Crystal record: Al2GaB3N3P3 (P31m)

This crystal was derived from AlBNP (P3m1; itself made from BN by substitution) by replacing 33.3% of the Al by Ga in an ordered pattern.

How was it computed?
Structure relaxed by PBE in the program VASP. Also run on that structure: the hybrid HSE06@PBE (GPAW). Relaxed separately: the machine-learned potential MACE-MPA-0.

Computing times, on virtual CPUs of a shared server
Method | k-points | One run
PBE (VASP) | 5×5×5 | not given
r2SCAN (GPAW) | 5×5×5 | 4.3 min on 2 CPUs
HSE06@PBE (GPAW) | 3×3×3 | 93 s on 2 CPUs
MACE-MPA-0 | n/a | under 1 s on 1 CPU
One run is the wall time to compute the 12-atom cell from scratch, at fixed geometry with those k-points, plus any analysis of its bands, orbitals and charges, which differs between methods.

The formation energy's elemental references include orthorhombic P.

What does the calculation predict?
Band gap (eV): PBE gives 1.00, HSE06@PBE gives 1.82
Formation energy (eV/atom): PBE gives −0.641, MACE-MPA-0 gives −0.570
Volume per atom (Å³): PBE gives 11.76, MACE-MPA-0 gives 11.93
Bulk modulus (GPa): PBE gives 161, MACE-MPA-0 gives 118
Harmonic-mean electron mass (m_e): PBE gives 0.282

In PBE the gap is direct in this ordered cell; the valence edge is mainly P p and B p; the conduction edge is mainly N s and Ga s.

What is known of its stability?
At 0 K, PBE finds no imaginary vibration at the zone centre.

Where are the atoms?
The crystal is trigonal (P31m). Its primitive cell in POSCAR format:
Al2GaB3N3P3
1.0
0 0 5.357
0 5.5148 0
-4.776 -2.7574 0
B N Ga Al P
3 3 1 2 3
Direct
0.4554 0 0.6653
0.4554 0.3347 0.3347
0.4554 0.6653 0
0.1573 0 0.6607
0.1573 0.3393 0.3393
0.1573 0.6607 0
0.0255 0 0
0.0505 0.3333 0.6667
0.0505 0.6667 0.3333
0.5868 0 0
0.5992 0.3333 0.6667
0.5992 0.6667 0.3333